Relaxed structures: SbGaN2

In SbGaN2, every N atom was replaced by P or As. Each began in the structure of SbGaN2, and the atoms and the lattice relaxed within its symmetry.

SbGaN2 (P3m1), unstable to distortion according to a learned potential, relaxed in PBE+D3(BJ) (VASP):
{"group": "P3m1", "cell": {"a": 3.246, "c": 6.855}, "sites": [["Ga", "1a", 0, 0, 0.4981], ["N", "1a", 0, 0, 0.1806], ["N", "1b", "1/3", "2/3", 0.5405], ["Sb", "1b", "1/3", "2/3", 0.0223]]}

SbGaP2 (P3m1), unstable to distortion according to a learned potential, relaxed in PBE+D3(BJ) (VASP):
{"group": "P3m1", "cell": {"a": 3.812, "c": 7.961}, "sites": [["Ga", "1a", 0, 0, 0.4896], ["P", "1a", 0, 0, 0.1762], ["P", "1b", "1/3", "2/3", 0.5768], ["Sb", "1b", "1/3", "2/3", 0.999]]}
